Relaxed structures: AgAlTe2

In AgAlTe2, one Al atom in 8 was replaced by Li, P or Fe. All runs used one cell of 32 atoms, in which the atoms and the lattice relaxed.

AgAlTe2 (I-42d), relaxed in r2SCAN+rVV10:
{"group": "I-42d", "cell": {"a": 6.344, "c": 12.025}, "sites": [["Ag", "4a", 0, 0, 0], ["Al", "4b", 0, 0, 0.5], ["Te", "8d", 0.2293, 0.75, 0.625]]}

AgAlTe2 (I-42d), relaxed in r2SCANh:
{"group": "I-42d", "cell": {"a": 6.372, "c": 12.067}, "sites": [["Ag", "4a", 0, 0, 0], ["Al", "4b", 0, 0, 0.5], ["Te", "8d", 0.2269, 0.75, 0.625]]}

Li substituting for Al in AgAlTe2 (I-42d), 1 in 8, relaxed in r2SCAN:
{"group": "I-4", "cell": {"a": 8.917, "c": 24.712}, "sites": [["Ag", "4e", 0, 0, 0.2443], ["Ag", "4f", 0, 0.5, 0.5046], ["Ag", "8g", 0.2455, 0.751, 0.6258], ["Al", "2b", 0, 0, 0.5], ["Al", "2c", 0, 0.5, 0.25], ["Al", "2d", 0, 0.5, 0.75], ["Al", "8g", 0.2424, 0.2529, 0.6248], ["Li", "2a", 0, 0, 0], ["Te", "8g", 0.0082, 0.7577, 0.934], ["Te", "8g", 0.0088, 0.254, 0.6907], ["Te", "8g", 0.0113, 0.7585, 0.4382], ["Te", "8g", 0.0121, 0.2642, 0.1856]]}

Li substituting for Al in AgAlTe2 (I-42d), 1 in 8, relaxed in PBEsol:
{"group": "I-4", "cell": {"a": 8.794, "c": 24.66}, "sites": [["Ag", "4e", 0, 0, 0.2445], ["Ag", "4f", 0, 0.5, 0.5041], ["Ag", "8g", 0.2447, 0.7521, 0.6256], ["Al", "2b", 0, 0, 0.5], ["Al", "2c", 0, 0.5, 0.25], ["Al", "2d", 0, 0.5, 0.75], ["Al", "8g", 0.243, 0.2542, 0.6244], ["Li", "2a", 0, 0, 0], ["Te", "8g", 0.0042, 0.7572, 0.9348], ["Te", "8g", 0.0068, 0.2512, 0.6904], ["Te", "8g", 0.0085, 0.2613, 0.1853], ["Te", "8g", 0.0089, 0.7551, 0.4383]]}

Li substituting for Al in AgAlTe2 (I-42d), 1 in 8, relaxed in r2SCAN+rVV10:
{"group": "I-4", "cell": {"a": 8.863, "c": 24.589}, "sites": [["Ag", "4e", 0, 0, 0.2441], ["Ag", "4f", 0, 0.5, 0.5046], ["Ag", "8g", 0.245, 0.7511, 0.6259], ["Al", "2b", 0, 0, 0.5], ["Al", "2c", 0, 0.5, 0.25], ["Al", "2d", 0, 0.5, 0.75], ["Al", "8g", 0.2426, 0.2532, 0.6245], ["Li", "2a", 0, 0, 0], ["Te", "8g", 0.0071, 0.7585, 0.9345], ["Te", "8g", 0.0089, 0.2532, 0.6906], ["Te", "8g", 0.0104, 0.7578, 0.4382], ["Te", "8g", 0.0114, 0.2638, 0.1853]]}

Li substituting for Al in AgAlTe2 (I-42d), 1 in 8, relaxed in HSE06:
{"group": "I-4", "cell": {"a": 8.942, "c": 24.627}, "sites": [["Ag", "4e", 0, 0, 0.245], ["Ag", "4f", 0, 0.5, 0.5045], ["Ag", "8g", 0.2463, 0.7517, 0.6257], ["Al", "2b", 0, 0, 0.5], ["Al", "2c", 0, 0.5, 0.25], ["Al", "2d", 0, 0.5, 0.75], ["Al", "8g", 0.2427, 0.2527, 0.625], ["Li", "2a", 0, 0, 0], ["Te", "8g", 0.0091, 0.2555, 0.6905], ["Te", "8g", 0.0091, 0.7589, 0.9337], ["Te", "8g", 0.0123, 0.7593, 0.4381], ["Te", "8g", 0.0128, 0.2644, 0.1859]]}

P substituting for Al in AgAlTe2 (I-42d), 1 in 8, relaxed in r2SCAN:
{"group": "I-4", "cell": {"a": 9.031, "c": 24.275}, "sites": [["Ag", "4e", 0, 0, 0.2483], ["Ag", "4f", 0, 0.5, 0.5002], ["Ag", "8g", 0.2456, 0.2497, 0.3742], ["Al", "2b", 0, 0, 0.5], ["Al", "2c", 0, 0.5, 0.25], ["Al", "2d", 0, 0.5, 0.75], ["Al", "8g", 0.2473, 0.2506, 0.6256], ["P", "2a", 0, 0, 0], ["Te", "8g", 0.0085, 0.7545, 0.9351], ["Te", "8g", 0.0099, 0.2594, 0.6886], ["Te", "8g", 0.0122, 0.2621, 0.1872], ["Te", "8g", 0.0131, 0.7612, 0.4377]]}

P substituting for Al in AgAlTe2 (I-42d), 1 in 8, relaxed in PBEsol:
{"group": "I-4", "cell": {"a": 8.901, "c": 24.265}, "sites": [["Ag", "4e", 0, 0, 0.2487], ["Ag", "4f", 0, 0.5, 0.5002], ["Ag", "8g", 0.2454, 0.2499, 0.3743], ["Al", "2b", 0, 0, 0.5], ["Al", "2c", 0, 0.5, 0.25], ["Al", "2d", 0, 0.5, 0.75], ["Al", "8g", 0.2476, 0.2514, 0.6254], ["P", "2a", 0, 0, 0], ["Te", "8g", 0.0049, 0.7526, 0.9355], ["Te", "8g", 0.007, 0.2567, 0.6884], ["Te", "8g", 0.0092, 0.2588, 0.1872], ["Te", "8g", 0.0104, 0.758, 0.4377]]}

P substituting for Al in AgAlTe2 (I-42d), 1 in 8, relaxed in r2SCAN+rVV10:
{"group": "I-4", "cell": {"a": 8.982, "c": 24.133}, "sites": [["Ag", "4e", 0, 0, 0.2483], ["Ag", "4f", 0, 0.5, 0.0001], ["Ag", "8g", 0.2454, 0.2498, 0.3742], ["Al", "2b", 0, 0, 0.5], ["Al", "2c", 0, 0.5, 0.25], ["Al", "2d", 0, 0.5, 0.75], ["Al", "8g", 0.2473, 0.251, 0.6255], ["P", "2a", 0, 0, 0], ["Te", "8g", 0.0074, 0.7538, 0.9352], ["Te", "8g", 0.0093, 0.2587, 0.6886], ["Te", "8g", 0.0117, 0.2614, 0.1871], ["Te", "8g", 0.0126, 0.7606, 0.4376]]}

P substituting for Al in AgAlTe2 (I-42d), 1 in 8, relaxed in r2SCANh:
{"group": "I-4", "cell": {"a": 9.022, "c": 24.229}, "sites": [["Ag", "4e", 0, 0, 0.2484], ["Ag", "4f", 0, 0.5, 0.0001], ["Ag", "8g", 0.2457, 0.2498, 0.3742], ["Al", "2b", 0, 0, 0.5], ["Al", "2c", 0, 0.5, 0.25], ["Al", "2d", 0, 0.5, 0.75], ["Al", "8g", 0.2475, 0.2505, 0.6256], ["P", "2a", 0, 0, 0], ["Te", "8g", 0.0092, 0.7552, 0.9352], ["Te", "8g", 0.0105, 0.26, 0.6886], ["Te", "8g", 0.0127, 0.2626, 0.1872], ["Te", "8g", 0.0134, 0.7618, 0.4376]]}

P substituting for Al in AgAlTe2 (I-42d), 1 in 8, relaxed in HSE06:
{"group": "I-4", "cell": {"a": 9.037, "c": 24.293}, "sites": [["Ag", "4e", 0, 0, 0.2486], ["Ag", "4f", 0, 0.5, 0], ["Ag", "8g", 0.2457, 0.25, 0.3743], ["Al", "2b", 0, 0, 0.5], ["Al", "2c", 0, 0.5, 0.25], ["Al", "2d", 0, 0.5, 0.75], ["Al", "8g", 0.2477, 0.2504, 0.6256], ["P", "2a", 0, 0, 0], ["Te", "8g", 0.0098, 0.7565, 0.9353], ["Te", "8g", 0.0108, 0.2606, 0.6884], ["Te", "8g", 0.013, 0.2628, 0.1873], ["Te", "8g", 0.0138, 0.762, 0.4377]]}

Fe substituting for Al in AgAlTe2 (I-42d), 1 in 8, spin-polarized, relaxed in r2SCAN:
{"group": "I-4", "cell": {"a": 9.005, "c": 24.178}, "sites": [["Ag", "4e", 0, 0, 0.2491], ["Ag", "4f", 0, 0.5, 0.5019], ["Ag", "8g", 0.248, 0.2513, 0.8754], ["Al", "2b", 0, 0, 0.5], ["Al", "2c", 0, 0.5, 0.25], ["Al", "2d", 0, 0.5, 0.75], ["Al", "8g", 0.2492, 0.2501, 0.6248], ["Fe", "2a", 0, 0, 0], ["Te", "8g", 0.0104, 0.76, 0.4379], ["Te", "8g", 0.0105, 0.2601, 0.6877], ["Te", "8g", 0.0108, 0.2613, 0.1871], ["Te", "8g", 0.0125, 0.7642, 0.9379]]}

Fe substituting for Al in AgAlTe2 (I-42d), 1 in 8, spin-polarized, relaxed in PBEsol:
{"group": "I-4", "cell": {"a": 8.872, "c": 24.125}, "sites": [["Ag", "4e", 0, 0, 0.2494], ["Ag", "4f", 0, 0.5, 0.5024], ["Ag", "8g", 0.2471, 0.2514, 0.8758], ["Al", "2b", 0, 0, 0.5], ["Al", "2c", 0, 0.5, 0.25], ["Al", "2d", 0, 0.5, 0.75], ["Al", "8g", 0.2486, 0.7494, 0.8757], ["Fe", "2a", 0, 0, 0], ["Te", "8g", 0.0073, 0.7564, 0.438], ["Te", "8g", 0.0075, 0.2579, 0.187], ["Te", "8g", 0.0075, 0.2572, 0.6874], ["Te", "8g", 0.0093, 0.7645, 0.9391]]}

Fe substituting for Al in AgAlTe2 (I-42d), 1 in 8, spin-polarized, relaxed in r2SCAN+rVV10:
{"group": "I-4", "cell": {"a": 8.956, "c": 24.042}, "sites": [["Ag", "4e", 0, 0, 0.2491], ["Ag", "4f", 0, 0.5, 0.502], ["Ag", "8g", 0.248, 0.2515, 0.8755], ["Al", "2b", 0, 0, 0.5], ["Al", "2c", 0, 0.5, 0.25], ["Al", "2d", 0, 0.5, 0.75], ["Al", "8g", 0.2493, 0.2501, 0.6247], ["Fe", "2a", 0, 0, 0], ["Te", "8g", 0.0097, 0.7592, 0.4379], ["Te", "8g", 0.0099, 0.2594, 0.6877], ["Te", "8g", 0.0099, 0.2607, 0.187], ["Te", "8g", 0.0119, 0.7639, 0.938]]}

Fe substituting for Al in AgAlTe2 (I-42d), 1 in 8, spin-polarized, relaxed in r2SCANh:
{"group": "I-4", "cell": {"a": 9.001, "c": 24.143}, "sites": [["Ag", "4e", 0, 0, 0.2492], ["Ag", "4f", 0, 0.5, 0.5014], ["Ag", "8g", 0.2488, 0.2511, 0.8752], ["Al", "2b", 0, 0, 0.5], ["Al", "2c", 0, 0.5, 0.25], ["Al", "2d", 0, 0.5, 0.75], ["Al", "8g", 0.2493, 0.2498, 0.6249], ["Fe", "2a", 0, 0, 0], ["Te", "8g", 0.011, 0.7607, 0.4378], ["Te", "8g", 0.0111, 0.2607, 0.6878], ["Te", "8g", 0.0113, 0.2619, 0.1872], ["Te", "8g", 0.0128, 0.7638, 0.9377]]}

Fe substituting for Al in AgAlTe2 (I-42d), 1 in 8, spin-polarized, relaxed in HSE06:
{"group": "I-4", "cell": {"a": 9.02, "c": 24.21}, "sites": [["Ag", "4e", 0, 0, 0.2492], ["Ag", "4f", 0, 0.5, 0.5011], ["Ag", "8g", 0.249, 0.7492, 0.6249], ["Al", "2b", 0, 0, 0.5], ["Al", "2c", 0, 0.5, 0.25], ["Al", "2d", 0, 0.5, 0.75], ["Al", "8g", 0.2492, 0.2497, 0.625], ["Fe", "2a", 0, 0, 0], ["Te", "8g", 0.0114, 0.2611, 0.6878], ["Te", "8g", 0.0115, 0.7613, 0.4378], ["Te", "8g", 0.0118, 0.2622, 0.1872], ["Te", "8g", 0.0132, 0.7638, 0.9375]]}
